Relaxed structures: GaAl5N3P3

In GaAl5N3P3, every P atom was replaced by As or Sb. Each began in the structure of GaAl5N3P3, and the atoms and the lattice relaxed within its symmetry.

GaAl5N3As3 (P3m1), relaxed in r2SCAN (VASP):
{"group": "P3m1", "cell": {"a": 3.554, "c": 17.473}, "sites": [["Al", "1a", 0, 0, 0.5076], ["Al", "1a", 0, 0, 0.8403], ["Al", "1c", "2/3", "1/3", 0.3748], ["Al", "1c", "2/3", "1/3", 0.6376], ["Al", "1c", "2/3", "1/3", 0.9734], ["As", "1a", 0, 0, 0.3132], ["As", "1c", "2/3", "1/3", 0.1143], ["As", "1c", "2/3", "1/3", 0.7781], ["Ga", "1a", 0, 0, 0.1753], ["N", "1a", 0, 0, 0.6139], ["N", "1a", 0, 0, 0.9486], ["N", "1c", "2/3", "1/3", 0.483]]}

GaAl5N3As3 (P3m1), held on the lattice of GaAl5N3P3, relaxed in r2SCAN (VASP):
{"group": "P3m1", "cell": {"a": 3.476, "c": 17.115}, "sites": [["Al", "1a", 0, 0, 0.5075], ["Al", "1a", 0, 0, 0.8404], ["Al", "1c", "2/3", "1/3", 0.3758], ["Al", "1c", "2/3", "1/3", 0.6366], ["Al", "1c", "2/3", "1/3", 0.9725], ["As", "1a", 0, 0, 0.3127], ["As", "1c", "2/3", "1/3", 0.1128], ["As", "1c", "2/3", "1/3", 0.7769], ["Ga", "1a", 0, 0, 0.1755], ["N", "1a", 0, 0, 0.6149], ["N", "1a", 0, 0, 0.9496], ["N", "1c", "2/3", "1/3", 0.4848]]}
